Relaxed structures: AlBNAs

Biaxial strain was applied to AlBNAs in the (10-10) plane. Positive strain is tensile. Indices refer to the conventional cell of the ordered crystal (R3m). The atoms and the rest of the lattice relaxed, so that the only stress is the imposed one.

AlBNAs (R3m), relaxed in r2SCAN (VASP):
{"group": "R3m", "cell": {"a": 3.25, "c": 16.253}, "sites": [["Al", "3a", 0, 0, 0.0179], ["As", "3a", 0, 0, 0.8658], ["B", "3a", 0, 0, 0.4822], ["N", "3a", 0, 0, 0.3841]]}

AlBNAs (R3m), relaxed in PBEsol+D3 (GPAW):
{"group": "R3m", "cell": {"a": 3.238, "c": 16.214}, "sites": [["Al", "3a", 0, 0, 0.9824], ["As", "3a", 0, 0, 0.1341], ["B", "3a", 0, 0, 0.5181], ["N", "3a", 0, 0, 0.6154]]}

AlBNAs (R3m), relaxed in LAK (VASP):
{"group": "R3m", "cell": {"a": 3.27, "c": 16.362}, "sites": [["Al", "3a", 0, 0, 0.0178], ["As", "3a", 0, 0, 0.8657], ["B", "3a", 0, 0, 0.4823], ["N", "3a", 0, 0, 0.3842]]}

AlBNAs (R3m), +0.8% biaxial strain in the (10-10) plane, relaxed in r2SCAN (VASP):
{"group": "Cm", "cell": {"a": 5.613, "b": 3.276, "c": 5.767, "beta": 108.75}, "sites": [["Al", "2a", 0.4824, 0.5, 0.9464], ["As", "2a", 0.1342, 0, 0.403], ["B", "2a", 0.0181, 0.5, 0.5538], ["N", "2a", 0.1153, 0.5, 0.8468]]}

AlBNAs (R3m), +0.8% biaxial strain in the (10-10) plane, relaxed in PBEsol (Quantum ESPRESSO):
{"group": "Cm", "cell": {"a": 5.613, "b": 3.277, "c": 5.767, "beta": 108.73}, "sites": [["Al", "2a", 0.4824, 0.5, 0.9466], ["As", "2a", 0.1344, 0, 0.4034], ["B", "2a", 0.0186, 0.5, 0.5548], ["N", "2a", 0.1146, 0.5, 0.8452]]}

AlBNAs (R3m), +0.8% biaxial strain in the (10-10) plane, relaxed in PBEsol+D3 (GPAW):
{"group": "Cm", "cell": {"a": 5.591, "b": 3.264, "c": 5.751, "beta": 108.7}, "sites": [["Al", "2a", 0.4827, 0.5, 0.9473], ["As", "2a", 0.1342, 0, 0.4028], ["B", "2a", 0.0185, 0.5, 0.5546], ["N", "2a", 0.1146, 0.5, 0.8452]]}

AlBNAs (R3m), +0.8% biaxial strain in the (10-10) plane, relaxed in LAK (VASP):
{"group": "Cm", "cell": {"a": 5.649, "b": 3.296, "c": 5.806, "beta": 108.76}, "sites": [["Al", "2a", 0.4826, 0.5, 0.9466], ["As", "2a", 0.1343, 0, 0.4035], ["B", "2a", 0.0179, 0.5, 0.5534], ["N", "2a", 0.1153, 0.5, 0.8465]]}

AlBNAs (R3m), +1.6% biaxial strain in the (10-10) plane, relaxed in r2SCAN (VASP):
{"group": "Cm", "cell": {"a": 5.598, "b": 3.302, "c": 5.801, "beta": 108.41}, "sites": [["Al", "2a", 0.4826, 0.5, 0.9463], ["As", "2a", 0.1343, 0, 0.4037], ["B", "2a", 0.0184, 0.5, 0.5541], ["N", "2a", 0.1146, 0.5, 0.8459]]}

AlBNAs (R3m), +1.6% biaxial strain in the (10-10) plane, relaxed in PBEsol (Quantum ESPRESSO):
{"group": "Cm", "cell": {"a": 5.596, "b": 3.303, "c": 5.8, "beta": 108.36}, "sites": [["Al", "2a", 0.4826, 0.5, 0.9465], ["As", "2a", 0.1345, 0, 0.404], ["B", "2a", 0.019, 0.5, 0.5552], ["N", "2a", 0.1139, 0.5, 0.8443]]}

AlBNAs (R3m), +1.6% biaxial strain in the (10-10) plane, relaxed in PBEsol+D3 (GPAW):
{"group": "Cm", "cell": {"a": 5.573, "b": 3.29, "c": 5.784, "beta": 108.32}, "sites": [["Al", "2a", 0.483, 0.5, 0.9473], ["As", "2a", 0.1343, 0, 0.4034], ["B", "2a", 0.0189, 0.5, 0.555], ["N", "2a", 0.1138, 0.5, 0.8443]]}

AlBNAs (R3m), +1.6% biaxial strain in the (10-10) plane, relaxed in LAK (VASP):
{"group": "Cm", "cell": {"a": 5.636, "b": 3.322, "c": 5.841, "beta": 108.45}, "sites": [["Al", "2a", 0.4827, 0.5, 0.9463], ["As", "2a", 0.1344, 0, 0.4042], ["B", "2a", 0.0182, 0.5, 0.5538], ["N", "2a", 0.1148, 0.5, 0.8456]]}

AlBNAs (R3m), +2.4% biaxial strain in the (10-10) plane, relaxed in r2SCAN (VASP):
{"group": "Cm", "cell": {"a": 5.583, "b": 3.328, "c": 5.836, "beta": 108.08}, "sites": [["Al", "2a", 0.4825, 0.5, 0.946], ["As", "2a", 0.1346, 0, 0.4044], ["B", "2a", 0.0189, 0.5, 0.5545], ["N", "2a", 0.1139, 0.5, 0.8452]]}

AlBNAs (R3m), +2.4% biaxial strain in the (10-10) plane, relaxed in PBEsol (Quantum ESPRESSO):
{"group": "Cm", "cell": {"a": 5.579, "b": 3.329, "c": 5.833, "beta": 107.99}, "sites": [["Al", "2a", 0.4827, 0.5, 0.9463], ["As", "2a", 0.1347, 0, 0.4047], ["B", "2a", 0.0195, 0.5, 0.5556], ["N", "2a", 0.1132, 0.5, 0.8434]]}

AlBNAs (R3m), +2.4% biaxial strain in the (10-10) plane, relaxed in PBEsol+D3 (GPAW):
{"group": "Cm", "cell": {"a": 5.554, "b": 3.316, "c": 5.816, "beta": 107.93}, "sites": [["Al", "2a", 0.4832, 0.5, 0.9473], ["As", "2a", 0.1343, 0, 0.4039], ["B", "2a", 0.0194, 0.5, 0.5555], ["N", "2a", 0.1131, 0.5, 0.8434]]}

AlBNAs (R3m), +2.4% biaxial strain in the (10-10) plane, relaxed in LAK (VASP):
{"group": "Cm", "cell": {"a": 5.624, "b": 3.348, "c": 5.877, "beta": 108.16}, "sites": [["Al", "2a", 0.4827, 0.5, 0.9461], ["As", "2a", 0.1345, 0, 0.4049], ["B", "2a", 0.0185, 0.5, 0.5542], ["N", "2a", 0.1142, 0.5, 0.8449]]}

AlBNAs (R3m), +2.4% biaxial strain in the (10-10) plane, other dimensions held, relaxed in r2SCAN (VASP):
{"group": "Cm", "cell": {"a": 5.629, "b": 3.328, "c": 5.856, "beta": 108.69}, "sites": [["Al", "2a", 0.4829, 0.5, 0.9458], ["As", "2a", 0.1339, 0, 0.4046], ["B", "2a", 0.0184, 0.5, 0.5545], ["N", "2a", 0.1147, 0.5, 0.8451]]}

AlBNAs (R3m), +2.4% biaxial strain in the (10-10) plane, other dimensions held, relaxed in PBEsol (Quantum ESPRESSO):
{"group": "Cm", "cell": {"a": 5.631, "b": 3.329, "c": 5.857, "beta": 108.69}, "sites": [["Al", "2a", 0.4832, 0.5, 0.946], ["As", "2a", 0.1339, 0, 0.405], ["B", "2a", 0.0188, 0.5, 0.5556], ["N", "2a", 0.1141, 0.5, 0.8434]]}

AlBNAs (R3m), +2.4% biaxial strain in the (10-10) plane, other dimensions held, relaxed in PBEsol+D3 (GPAW):
{"group": "Cm", "cell": {"a": 5.609, "b": 3.316, "c": 5.842, "beta": 108.67}, "sites": [["Al", "2a", 0.4835, 0.5, 0.947], ["As", "2a", 0.1337, 0, 0.4043], ["B", "2a", 0.0187, 0.5, 0.5553], ["N", "2a", 0.114, 0.5, 0.8435]]}

AlBNAs (R3m), +2.4% biaxial strain in the (10-10) plane, other dimensions held, relaxed in LAK (VASP):
{"group": "Cm", "cell": {"a": 5.664, "b": 3.348, "c": 5.895, "beta": 108.68}, "sites": [["Al", "2a", 0.483, 0.5, 0.946], ["As", "2a", 0.1341, 0, 0.4051], ["B", "2a", 0.0182, 0.5, 0.5541], ["N", "2a", 0.1148, 0.5, 0.8448]]}
